Sn5ZnS3Se3 (R3)

Sn5ZnS3Se3 was derived from Cd5ZnS3Se3 (R3; itself made from CdS by substitution) by replacing Cd by Sn.

The geometry is from r2SCAN (our DFT code, 500 eV cutoff) under symmetry constraints. Single-point runs followed with the hybrid HSE06 (VASP). Values from PBEsol (our DFT code) and r2SCAN+rVV10+SOC (our DFT code) follow a separate relaxation.

Computing times, on virtual CPUs of a shared AMD EPYC server
Method | k-points | One run
r2SCAN (our DFT code) | 5×5×5 | 2.5 min on 1 CPU
PBEsol (our DFT code) | 5×5×5 | 96 s on 1 CPU
r2SCAN+rVV10+SOC (our DFT code) | 5×5×5 | 2.8 min on 6 CPUs
TASK (VASP) | 5×5×5 | not given
HSE06 (VASP) | 3×3×3 | not given
One run is the wall time to compute the 12-atom cell from scratch, at fixed geometry with those k-points, plus any analysis of its bands, orbitals and charges, which differs between methods.

The cell's proportions changed by 34% as it relaxed. A machine-learned potential finds that this structure, once disturbed, distorts and gains at least 115 meV per atom. The formation energy's elemental references include the S8 molecule.

data_Sn5ZnS3Se3
_symmetry_space_group_name_H-M 'R3'
_symmetry_Int_Tables_number 146
_cell_length_a 8.412
_cell_length_b 8.412
_cell_length_c 18.125
_cell_angle_alpha 90
_cell_angle_beta 90
_cell_angle_gamma 120
loop_
_atom_site_label
_atom_site_fract_x
_atom_site_fract_y
_atom_site_fract_z
S1 0.0497 0.3812 0.0292
Zn1 0 0 0.3349
Se1 0 0 0.8636
Se2 0 0 0.1942
Se3 0 0 0.537
Sn1 0.0086 0.3377 0.1761
Sn2 0 0 0.0143
Sn3 0 0 0.686

Zn has 3 S at 2.45 and 1 Se at 2.55 Å.

At 0 K, r2SCAN finds it unstable, with imaginary vibration at the zone centre (down to 70i cm⁻¹).

Method | Band gap (eV) | Formation energy (eV/atom) | Volume per atom (Å³) | Highest TO phonon at Γ (cm⁻¹)
r2SCAN | 0.14 | −0.296 | 30.85 | 223
HSE06 | 0.40 | n/a | n/a | n/a
PBEsol | 0.00 | −0.289 | 29.54 | 213
r2SCAN+rVV10+SOC | 0.00 | −0.297 | 30.19 | n/a

TASK in the program VASP disagrees on the band gap, giving 0.72 eV.